LuTlTe2 (I4/mcm)

LuTlTe2 was built from ScTlTe2 (I4/mcm; itself made from TlInTe2 by substitution) by replacing Sc by Lu.

How was it computed?
The geometry is from PBEsol (420 eV cutoff) under symmetry constraints. Single-point runs followed with the hybrid PBE0. Values from the machine-learned potential PET-MAD-S 1.6 and r2SCAN follow a separate relaxation.

Computing times, on virtual CPUs of a shared Intel Xeon (Granite Rapids) server
Method | k-points | One run
PBEsol | 5×5×5 | 79 s on 1 CPU
r2SCAN | 5×5×5 | 1.8 min on 1 CPU
PBE0 | 3×3×3 | 2.6 min on 2 CPUs
PET-MAD-S 1.6 | n/a | under 1 s on 1 CPU
One run is the wall time to compute the 8-atom cell from scratch, at fixed geometry with those k-points, plus any analysis of its bands, orbitals and charges, which differs between methods.

A machine-learned potential finds that this structure, once disturbed, distorts and gains at least 56 meV per atom. The PBE0 k-mesh misses a band edge, which was reached by a step of 0.56 eV along the PBEsol bands. Spin-orbit coupling is left out of the properties listed below, though the crystal holds Te and Tl.

Where are the atoms?
The crystal is tetragonal (I4/mcm). Its primitive cell in POSCAR format:
LuTlTe2
1.0
-4.1396 4.1396 3.776
4.1396 -4.1396 3.776
4.1396 4.1396 -3.776
Lu Te Tl
2 4 2
Direct
0.75 0.25 0.5
0.25 0.75 0.5
0.1891 0.6891 0.8782
0.8109 0.3109 0.1218
0.6891 0.8109 0.5
0.3109 0.1891 0.5
0.75 0.75 0
0.25 0.25 0

What does the calculation predict?
Band gap (eV): PBEsol gives 0.89, PBE0 gives 2.19, r2SCAN gives 1.76
Formation energy (eV/atom): PBEsol gives −0.746, PET-MAD-S 1.6 gives −0.977
Volume per atom (Å³): PBEsol gives 32.35, PET-MAD-S 1.6 gives 35.58, r2SCAN gives 35.68
Highest TO phonon at Γ (cm⁻¹): PBEsol gives 158, PET-MAD-S 1.6 gives 161, r2SCAN gives 164

In PBEsol the gap is nearly direct; the valence edge is mainly Te p and Tl s; the conduction edge is mainly Lu d and Tl p.

What is known of its stability?
At 0 K, PBEsol finds it unstable against strain.